Relaxed structures: Ca2Ga2O5

In Ca2Ga2O5, one O atom in 20 (6-fold site) was replaced by H or Br. All runs used one cell of 36 atoms, in which the atoms and the lattice relaxed.

Ca2Ga2O5 (Ima2), relaxed in optPBE-vdW (VASP):
{"group": "Ima2", "cell": {"a": 14.721, "b": 5.653, "c": 5.431}, "sites": [["Ca", "8c", 0.1075, 0.5275, 0], ["Ga", "4a", 0, 0, 0.9867], ["Ga", "4b", 0.25, 0.0693, 0.0308], ["O", "4b", 0.25, 0.1229, 0.3822], ["O", "8c", 0.0157, 0.2449, 0.2383], ["O", "8c", 0.1415, 0.5745, 0.4496]]}

Ca2Ga2O5 (Ima2), relaxed in r2SCAN+rVV10+SOC (our DFT code):
{"group": "Ima2", "cell": {"a": 14.545, "b": 5.555, "c": 5.333}, "sites": [["Ca", "8c", 0.1071, 0.0272, 0.9965], ["Ga", "4a", 0, 0, 0.485], ["Ga", "4b", 0.25, 0.5702, 0.0322], ["O", "4b", 0.25, 0.623, 0.3831], ["O", "8c", 0.0144, 0.7456, 0.2369], ["O", "8c", 0.141, 0.0705, 0.4542]]}

H substituting for O (6-fold site) in Ca2Ga2O5 (Ima2), 1 in 20, relaxed in r2SCAN (our DFT code):
36
Lattice="0.004 5.5603 5.311 0.0026 -5.6298 5.3833 7.343 2.8158 -2.6873" pbc="T T T"
O 5.32 2.382 -0.32
Ca 1.607 0.216 -0.057
Ga 7.31 2.835 -0.076
Ca 5.723 0.112 0.04
O 7.112 4.145 1.281
O 3.699 3.463 2.015
O 3.662 -2.106 2.058
O 2.026 0.338 2.383
O 5.285 0.378 2.441
O 5.305 5.992 2.431
Ga 7.339 -0.009 2.589
Ca 1.596 2.631 2.625
Ga 7.332 5.568 2.566
Ca 5.756 2.63 2.69
Ga 3.658 -0.383 2.844
Ga 3.698 5.183 2.807
O 0.211 -1.455 3.836
O 7.15 -1.401 3.954
O 0.219 4.195 3.952
O 7.155 4.265 3.974
O 3.682 -0.719 4.727
O 3.667 4.855 4.688
O 2.076 -3.198 5.119
O 2.036 2.378 5.129
O 5.296 2.387 5.119
Ca 1.59 0.109 5.334
Ca 5.761 0.133 5.336
Ga 3.711 -2.452 5.509
Ga 3.662 3.142 5.488
H 0.179 4.122 6.519
O 0.21 -1.434 6.597
O 7.145 4.109 6.619
O 2.073 0.31 7.806
Ca 5.734 2.634 7.947
Ga 0.016 -0.051 7.958
Ca 1.633 2.536 8.021

H substituting for O (6-fold site) in Ca2Ga2O5 (Ima2), 1 in 20, relaxed in PBEsol (our DFT code):
36
Lattice="0.0032 5.5634 5.3091 0.0016 -5.6395 5.3881 7.3035 2.8207 -2.6908" pbc="T T T"
O 5.286 2.363 -0.347
Ga 7.274 2.83 -0.08
Ca 1.596 0.218 -0.05
Ca 5.691 0.117 0.063
O 7.061 4.125 1.297
O 3.676 3.451 2.021
O 3.643 -2.121 2.064
O 2.017 0.354 2.358
O 5.25 0.399 2.421
O 5.272 6.014 2.389
Ga 7.305 -0.01 2.593
Ca 1.587 2.625 2.636
Ga 7.287 5.574 2.564
Ca 5.723 2.628 2.703
Ga 3.637 -0.388 2.845
Ga 3.679 5.184 2.802
O 0.225 -1.473 3.83
O 0.234 4.19 3.947
O 7.096 -1.383 3.975
O 7.107 4.297 3.995
O 3.659 -0.713 4.736
O 3.647 4.87 4.692
O 2.067 -3.227 5.1
O 2.028 2.36 5.103
O 5.266 2.368 5.089
Ca 1.582 0.115 5.346
Ca 5.728 0.132 5.347
Ga 3.691 -2.457 5.511
Ga 3.644 3.145 5.483
H 0.179 4.155 6.517
O 0.225 -1.429 6.593
O 7.087 4.091 6.638
O 2.062 0.322 7.786
Ga 0.014 -0.056 7.965
Ca 1.627 2.524 8.032
Ca 5.701 2.627 7.963

H substituting for O (6-fold site) in Ca2Ga2O5 (Ima2), 1 in 20, relaxed in optPBE-vdW (VASP):
36
Lattice="0.0005 5.6424 5.392 0.001 -5.7225 5.4755 7.4151 2.8609 -2.7368" pbc="T T T"
O 5.364 2.387 -0.365
Ga 7.375 2.884 -0.064
Ca 1.622 0.219 -0.042
Ca 5.773 0.114 0.07
O 7.155 4.188 1.331
O 3.693 -2.149 2.093
O 3.732 3.505 2.051
O 2.053 0.365 2.39
O 5.318 0.415 2.448
O 5.338 6.11 2.414
Ga 7.406 -0.011 2.637
Ga 7.41 5.664 2.615
Ca 1.616 2.668 2.678
Ca 5.803 2.674 2.762
Ga 3.734 5.265 2.844
Ga 3.69 -0.388 2.889
O 0.235 -1.5 3.878
O 7.194 -1.406 4.042
O 0.245 4.242 3.994
O 7.207 4.36 4.061
O 3.716 -0.73 4.809
O 3.698 4.938 4.764
O 2.107 -3.284 5.18
O 2.074 2.379 5.16
O 5.331 2.393 5.165
Ca 1.611 0.111 5.435
Ca 5.808 0.131 5.451
Ga 3.749 -2.503 5.598
Ga 3.694 3.186 5.567
H 0.204 4.167 6.58
O 0.23 -1.441 6.69
O 7.184 4.139 6.747
O 2.103 0.333 7.899
Ga 0.015 -0.058 8.094
Ca 5.775 2.665 8.09
Ca 1.654 2.561 8.173

H substituting for O (6-fold site) in Ca2Ga2O5 (Ima2), 1 in 20, relaxed in r2SCAN+rVV10+SOC (our DFT code):
36
Lattice="0.0044 5.5396 5.2889 0.0024 -5.6103 5.3624 7.3294 2.8064 -2.6767" pbc="T T T"
O 5.312 2.371 -0.319
Ca 1.604 0.21 -0.059
Ga 7.298 2.82 -0.082
Ca 5.711 0.108 0.039
O 7.097 4.133 1.268
O 3.692 3.445 2.012
O 3.655 -2.101 2.054
O 2.018 0.336 2.374
O 5.281 0.376 2.435
O 5.3 5.971 2.421
Ga 7.328 -0.01 2.578
Ca 1.593 2.623 2.614
Ga 7.317 5.548 2.553
Ca 5.747 2.624 2.674
Ga 3.652 -0.377 2.834
Ga 3.691 5.167 2.793
O 0.212 -1.447 3.827
O 7.134 -1.4 3.935
O 0.222 4.183 3.942
O 7.138 4.248 3.954
O 3.676 -0.713 4.714
O 3.66 4.84 4.672
O 2.068 -3.187 5.097
O 2.026 2.37 5.113
O 5.292 2.378 5.1
Ca 1.586 0.104 5.309
Ca 5.751 0.128 5.31
Ga 3.704 -2.448 5.487
Ga 3.656 3.125 5.465
H 0.182 4.115 6.503
O 0.214 -1.434 6.576
O 7.13 4.098 6.587
O 2.065 0.309 7.774
Ga 0.017 -0.052 7.926
Ca 5.724 2.628 7.912
Ca 1.629 2.531 7.98

H substituting for O (6-fold site) in Ca2Ga2O5 (Ima2), 1 in 20, relaxed in HSE06 (our DFT code):
36
Lattice="0.0039 5.577 5.3363 0.0024 -5.634 5.3956 7.3342 2.818 -2.6935" pbc="T T T"
O 5.311 2.386 -0.323
Ca 1.604 0.218 -0.052
Ga 7.299 2.847 -0.063
Ca 5.719 0.119 0.05
O 7.101 4.149 1.296
O 3.695 3.477 2.021
O 3.658 -2.099 2.052
O 2.022 0.34 2.387
O 5.274 0.383 2.441
O 5.293 6.007 2.439
Ga 7.33 -0.007 2.599
Ca 1.595 2.631 2.641
Ga 7.321 5.576 2.577
Ca 5.746 2.628 2.719
Ga 3.695 5.191 2.822
Ga 3.651 -0.382 2.853
O 0.21 -1.464 3.84
O 7.137 -1.389 3.973
O 0.216 4.202 3.96
O 7.149 4.28 3.998
O 3.677 -0.721 4.733
O 3.664 4.867 4.702
O 2.084 -3.204 5.132
O 2.039 2.389 5.142
O 5.285 2.4 5.138
Ca 1.594 0.126 5.368
Ca 5.75 0.151 5.361
Ga 3.709 -2.446 5.529
Ga 3.656 3.159 5.51
H 0.177 4.139 6.534
O 0.208 -1.421 6.611
O 7.14 4.118 6.654
O 2.078 0.324 7.831
Ga 0.017 -0.04 7.989
Ca 5.727 2.642 7.984
Ca 1.634 2.544 8.066
